Relaxed structures: Ca3NP

In Ca3NP, every P atom was replaced by As or Bi. Each began in the structure of Ca3NP, and the atoms and the lattice relaxed within its symmetry.

Ca3NP (Pm-3m), unstable to distortion according to a learned potential, relaxed in PBE (VASP):
{"group": "Pm-3m", "cell": {"a": 4.726}, "sites": [["Ca", "3c", 0, 0.5, 0.5], ["N", "1b", 0.5, 0.5, 0.5], ["P", "1a", 0, 0, 0]]}

Ca3NP (Pm-3m), unstable to distortion according to a learned potential, relaxed in PBE+D3 (Quantum ESPRESSO):
{"group": "Pm-3m", "cell": {"a": 4.676}, "sites": [["Ca", "3c", 0, 0.5, 0.5], ["N", "1b", 0.5, 0.5, 0.5], ["P", "1a", 0, 0, 0]]}

Ca3NP (Pm-3m), unstable to distortion according to a learned potential, relaxed in r2SCAN (VASP):
{"group": "Pm-3m", "cell": {"a": 4.711}, "sites": [["Ca", "3c", 0, 0.5, 0.5], ["N", "1b", 0.5, 0.5, 0.5], ["P", "1a", 0, 0, 0]]}

Ca3NP (Pm-3m), unstable to distortion according to a learned potential, relaxed in LDA (CP2K):
{"group": "Pm-3m", "cell": {"a": 4.636}, "sites": [["Ca", "3c", 0, 0.5, 0.5], ["N", "1b", 0.5, 0.5, 0.5], ["P", "1a", 0, 0, 0]]}

Ca3NAs (Pm-3m), relaxed in PBE (VASP):
{"group": "Pm-3m", "cell": {"a": 4.77}, "sites": [["As", "1a", 0, 0, 0], ["Ca", "3c", 0, 0.5, 0.5], ["N", "1b", 0.5, 0.5, 0.5]]}

Ca3NAs (Pm-3m), relaxed in PBE+D3 (Quantum ESPRESSO):
{"group": "Pm-3m", "cell": {"a": 4.718}, "sites": [["As", "1a", 0, 0, 0], ["Ca", "3c", 0, 0.5, 0.5], ["N", "1b", 0.5, 0.5, 0.5]]}

Ca3NAs (Pm-3m), relaxed in r2SCAN (VASP):
{"group": "Pm-3m", "cell": {"a": 4.75}, "sites": [["As", "1a", 0, 0, 0], ["Ca", "3c", 0, 0.5, 0.5], ["N", "1b", 0.5, 0.5, 0.5]]}

Ca3NAs (Pm-3m), relaxed in LDA (CP2K):
{"group": "Pm-3m", "cell": {"a": 4.67}, "sites": [["As", "1a", 0, 0, 0], ["Ca", "3c", 0, 0.5, 0.5], ["N", "1b", 0.5, 0.5, 0.5]]}

Ca3NBi (Pm-3m), relaxed in PBE (VASP):
{"group": "Pm-3m", "cell": {"a": 4.917}, "sites": [["Bi", "1a", 0, 0, 0], ["Ca", "3c", 0, 0.5, 0.5], ["N", "1b", 0.5, 0.5, 0.5]]}

Ca3NBi (Pm-3m), relaxed in PBE+D3 (Quantum ESPRESSO):
{"group": "Pm-3m", "cell": {"a": 4.858}, "sites": [["Bi", "1a", 0, 0, 0], ["Ca", "3c", 0, 0.5, 0.5], ["N", "1b", 0.5, 0.5, 0.5]]}

Ca3NBi (Pm-3m), relaxed in LDA (CP2K):
{"group": "Pm-3m", "cell": {"a": 4.801}, "sites": [["Bi", "1a", 0, 0, 0], ["Ca", "3c", 0, 0.5, 0.5], ["N", "1b", 0.5, 0.5, 0.5]]}

Ca3NAs (Pm-3m), held on the lattice of Ca3NP, relaxed in PBE (VASP):
{"group": "Pm-3m", "cell": {"a": 4.726}, "sites": [["As", "1a", 0, 0, 0], ["Ca", "3c", 0, 0.5, 0.5], ["N", "1b", 0.5, 0.5, 0.5]]}

Ca3NAs (Pm-3m), held on the lattice of Ca3NP, relaxed in PBE+D3 (Quantum ESPRESSO):
{"group": "Pm-3m", "cell": {"a": 4.676}, "sites": [["As", "1a", 0, 0, 0], ["Ca", "3c", 0, 0.5, 0.5], ["N", "1b", 0.5, 0.5, 0.5]]}

Ca3NAs (Pm-3m), held on the lattice of Ca3NP, relaxed in r2SCAN (VASP):
{"group": "Pm-3m", "cell": {"a": 4.711}, "sites": [["As", "1a", 0, 0, 0], ["Ca", "3c", 0, 0.5, 0.5], ["N", "1b", 0.5, 0.5, 0.5]]}

Ca3NAs (Pm-3m), held on the lattice of Ca3NP, relaxed in LDA (CP2K):
{"group": "Pm-3m", "cell": {"a": 4.636}, "sites": [["As", "1a", 0, 0, 0], ["Ca", "3c", 0, 0.5, 0.5], ["N", "1b", 0.5, 0.5, 0.5]]}
